Relaxed structures: In5Te6

One point defect at a time was put into In5Te6: Te vacancy (site 1 of 2); Te vacancy (site 2 of 2); C interstitial. The perfect cell has 33 atoms. Its lattice was held, and the atoms relaxed.

A neutral Te vacancy (site 1 of 2) in In5Te6 (C2/m), 33-atom cell, relaxed in r2SCAN:
32
Lattice="-1.236 -6.4696 -7.0708 -1.236 6.4696 -7.0708 9.9852 0 -7.0658" pbc="T T T"
Te 7.527 -4.297 -15.877
Te 7.527 4.297 -15.877
Te 0.016 0 -15.841
In 5.016 -4.199 -14.173
In 5.016 4.199 -14.173
In 4.737 0 -14.082
Te 6.272 -2.076 -12.453
Te 6.272 2.076 -12.453
Te -1.15 -2.054 -12.287
Te 2.425 0 -12.34
Te -1.15 2.054 -12.287
In 7.432 -4.209 -10.724
In 7.432 4.209 -10.724
In 3.753 -2.112 -10.603
In 3.753 2.112 -10.603
Te 4.992 -4.334 -8.89
Te 4.992 4.334 -8.89
Te 1.247 -2.139 -8.836
Te 5.006 0 -8.792
Te 1.247 2.139 -8.836
In 2.498 -4.197 -7.067
In 2.509 0 -7.071
In 9.962 0 -7.06
In 2.498 4.197 -7.067
In -1.11 -2.393 -6.941
In -1.11 2.393 -6.941
Te -0.017 0 -5.357
Te 7.463 0 -5.367
Te 3.778 -2.145 -5.324
Te 3.778 2.145 -5.324
In 1.271 -2.115 -3.53
In 1.271 2.115 -3.53

A neutral Te vacancy (site 1 of 2) in In5Te6 (C2/m), 33-atom cell, relaxed in PBEsol:
32
Lattice="-1.1992 -6.3944 -6.9816 -1.1992 6.3944 -6.9816 9.8605 0 -7.0069" pbc="T T T"
In 7.444 0 -20.952
Te 0.081 0 -15.651
In 4.985 -4.104 -14.013
In 4.985 4.104 -14.013
In 4.651 0 -13.908
Te 6.235 -2.003 -12.293
Te 6.235 2.003 -12.293
Te 2.568 -4.3 -12.213
Te 2.348 0 -12.166
Te 2.568 4.3 -12.213
Te -1.077 -2.007 -12.096
Te -1.077 2.007 -12.096
In 7.359 -4.167 -10.628
In 7.359 4.167 -10.628
In 3.739 -2.061 -10.49
In 3.739 2.061 -10.49
Te 4.924 -4.309 -8.835
Te 1.236 -2.084 -8.765
Te 8.64 -2.123 -8.755
Te 1.236 2.084 -8.765
Te 8.64 2.123 -8.755
Te 4.924 4.309 -8.835
Te 4.994 0 -8.696
In 2.489 -4.106 -6.993
In 2.504 0 -6.991
In 2.489 4.106 -6.993
In -1.074 -2.396 -6.864
In -1.074 2.396 -6.864
Te -0.016 0 -5.298
Te 7.348 0 -5.303
In 1.266 -2.073 -3.492
In 1.266 2.073 -3.492

A neutral Te vacancy (site 2 of 2) in In5Te6 (C2/m), 33-atom cell, relaxed in r2SCAN:
32
Lattice="-1.236 -6.4696 -7.0708 -1.236 6.4696 -7.0708 9.9852 0 -7.0658" pbc="T T T"
In 6.323 -2.12 -17.74
Te 7.545 -4.263 -15.915
Te 0.101 0.002 -15.933
Te 7.571 -0.012 -15.91
In 5.042 -4.209 -14.172
In 5.014 0.01 -14.19
In 5.053 4.156 -14.183
In 8.452 -2.163 -14.004
In 1.369 2.026 -13.973
Te -1.152 -2.104 -12.434
Te 2.589 -0.074 -12.374
Te 6.328 2.106 -12.409
Te 2.665 -4.204 -12.347
Te 6.175 -2.136 -12.317
In 7.462 -4.331 -10.651
In 3.839 2.079 -10.615
In 0.07 4.31 -10.633
In 2.63 -2.152 -9.8
Te 4.984 -4.313 -8.869
Te 8.765 -2.141 -8.897
Te 1.308 2.053 -8.881
Te 5.057 4.323 -8.887
Te 4.944 -0.07 -8.794
In -1.17 2.278 -7.141
In 2.551 4.196 -7.134
In 2.706 0.198 -6.878
Te -0.01 -4.204 -5.461
Te 0.117 -0.019 -5.464
Te 3.791 -2.162 -5.367
Te 7.546 -0.017 -5.425
In 1.257 2.129 -3.569
In 0.056 0.004 -0.076

A neutral Te vacancy (site 2 of 2) in In5Te6 (C2/m), 33-atom cell, relaxed in PBEsol:
32
Lattice="-1.1992 -6.3944 -6.9816 -1.1992 6.3944 -6.9816 9.8605 0 -7.0069" pbc="T T T"
In 6.28 -2.081 -17.549
Te 7.483 -4.211 -15.763
Te 0.173 0.004 -15.752
Te 7.505 0.005 -15.747
In 4.996 -4.141 -14.041
In 4.966 0.013 -14.044
In 5.027 4.065 -14.023
In 8.349 -2.137 -13.836
In 1.386 2.038 -13.805
Te 2.587 4.271 -12.255
Te 2.687 -4.172 -12.156
Te -1.069 -2.051 -12.242
Te 2.565 -0.089 -12.217
Te 6.298 2.045 -12.242
Te 6.075 -2.095 -12.141
In 7.378 -4.29 -10.553
In 3.811 2.032 -10.505
In 0.101 4.271 -10.505
In 2.618 -2.099 -9.65
Te 4.899 -4.273 -8.821
Te 8.646 -2.095 -8.845
Te 1.292 1.995 -8.815
Te 4.977 4.293 -8.841
Te 4.941 -0.081 -8.732
In 2.537 4.1 -7.052
In -1.129 2.281 -7.043
In 2.686 0.181 -6.819
Te 0.007 -4.166 -5.365
Te 0.108 -0.007 -5.373
Te 7.438 -0.018 -5.384
In 1.271 2.101 -3.532
In 0.064 0.007 -0.084

A neutral C interstitial in In5Te6 (C2/m), 33-atom cell, relaxed in r2SCAN:
34
Lattice="-1.236 -6.4696 -7.0708 -1.236 6.4696 -7.0708 9.9852 0 -7.0658" pbc="T T T"
In 6.171 1.979 -17.689
Te 7.594 0.096 -16.02
Te 0.016 0.002 -15.861
Te 3.716 2.003 -15.835
Te 7.544 4.27 -15.763
In 8.379 -2.365 -14.273
In 5.09 -3.949 -14.234
In 5.188 -0.269 -14.228
In 4.947 4.069 -14.166
C 6.254 -2.145 -13.486
Te 2.672 -0.131 -12.482
Te 2.625 -4.282 -12.421
Te -1.141 -2.096 -12.39
Te 6.269 2.04 -12.44
Te 2.486 4.249 -12.38
Te 6.41 -1.898 -11.425
In 7.505 4.331 -10.704
In 3.779 2.009 -10.64
In 3.623 -2.199 -10.483
Te 8.711 1.986 -9.053
Te 4.914 4.351 -9.084
Te 1.264 2.1 -8.854
Te 1.195 -2.185 -8.79
Te 4.924 0.024 -8.637
In 9.956 0.013 -7.086
In 2.541 4.176 -7.144
In 2.445 -4.277 -7.031
In 2.46 -0.073 -7.047
In -1.163 2.261 -7.01
Te -0.153 -4.204 -5.377
Te 0.008 -0.022 -5.402
Te 7.449 0.092 -5.426
In 1.278 2.107 -3.61
In 1.22 -2.147 -3.513

A neutral C interstitial in In5Te6 (C2/m), 33-atom cell, relaxed in PBEsol:
34
Lattice="-1.1992 -6.3944 -6.9816 -1.1992 6.3944 -6.9816 9.8605 0 -7.0069" pbc="T T T"
In 6.114 1.978 -17.484
Te 7.579 0.088 -15.871
Te 0.07 -0.005 -15.677
Te 3.68 1.956 -15.682
Te 7.459 4.223 -15.617
In 5.048 -3.885 -14.082
In 8.311 -2.346 -14.133
In 5.161 -0.242 -14.1
In 4.919 3.994 -13.993
C 6.21 -2.099 -13.342
Te 2.662 -0.129 -12.36
Te 2.64 -4.266 -12.257
Te 6.237 1.981 -12.273
Te -1.063 -2.047 -12.207
Te 2.504 4.219 -12.192
Te 6.383 -1.791 -11.291
In 7.434 4.307 -10.595
In 3.756 1.959 -10.52
In 3.599 -2.148 -10.355
Te 8.577 1.94 -8.997
Te 4.846 4.323 -9.03
Te 1.247 2.034 -8.79
Te 1.164 -2.145 -8.694
Te 4.905 0.017 -8.545
In 2.521 4.085 -7.079
In 9.823 0.014 -7.021
In 2.419 -4.201 -6.931
In 2.443 -0.073 -6.942
In -1.113 2.252 -6.905
Te 7.312 0.077 -5.376
Te -0.13 -4.166 -5.292
Te -0.018 -0.049 -5.313
In 1.274 2.068 -3.569
In 1.212 -2.122 -3.463
